Computed properties of Zr2VZn3 (R-3m)

This crystal was built from ZrMo2 (Fd-3m) by replacing Mo by V, then replacing 75% of the V by Zn in an ordered pattern.

How was it computed?
VASP relaxed the cell in PBE, with PBE PAW potentials (V_sv, Zn, Zr_sv), a 500 eV cutoff, Gaussian smearing of 0.1 eV. That geometry also served for LDA (GPAW). A copy was also relaxed with the machine-learned potential PET-OMat-S.

Computing times, on virtual CPUs of a shared server
Method | k-points | One run
PBE (VASP) | 9×9×9 | not given
LDA (GPAW) | 9×9×9 | 4.2 min on 4 CPUs
PET-OMat-S | n/a | under 1 s on 1 CPU
One run is the wall time to compute the 6-atom cell from scratch, at fixed geometry with those k-points, plus any analysis of its bands, orbitals and charges, which differs between methods.

The density of states is a broadened average over interpolated bands, and can be 20% or more from the value at the Fermi level itself. Bulk Zr2VZn3 was computed with parallel spins. At its relaxed geometry under PBE, one antiparallel start ends about 20 meV per magnetic atom higher, and no other order was tried.

Where are the atoms?
The crystal is trigonal (R-3m). Its primitive cell in extended XYZ format, in Å:
6
Lattice="0 3.6677 3.6677 3.6677 0 3.6677 3.7515 3.7515 -0.0838" pbc="T T T"
Zr 5.531 5.531 5.472
Zr 3.743 3.743 3.592
Zn 2.761 0.927 2.74
Zn 0.927 2.761 2.74
Zn 0.927 0.927 0.906
V 2.803 2.803 0.865

What is known of its stability?
At 0 K, PET-OMat-S finds no imaginary vibration in a supercell of 48 atoms. Its PBE energy of mixing from ZrV2 and ZrZn2 in the Fd-3m structure is +33 meV/atom.

What does the calculation predict?
Property | PBE | PET-OMat-S | LDA
Formation energy (eV/atom) | −0.166 | −0.163 | n/a
Spin moment per atom (μB) | 0.10 | n/a | 0.00
Volume per atom (Å³) | 17.01 | 17.00 | n/a
Bulk modulus (GPa) | n/a | 97 | n/a
Density of states within 0.4 eV of E_F (states/eV per atom) | 0.96 | n/a | 1.10

It has no band gap in PBE, and the states at the Fermi level are mainly Zr d and V d.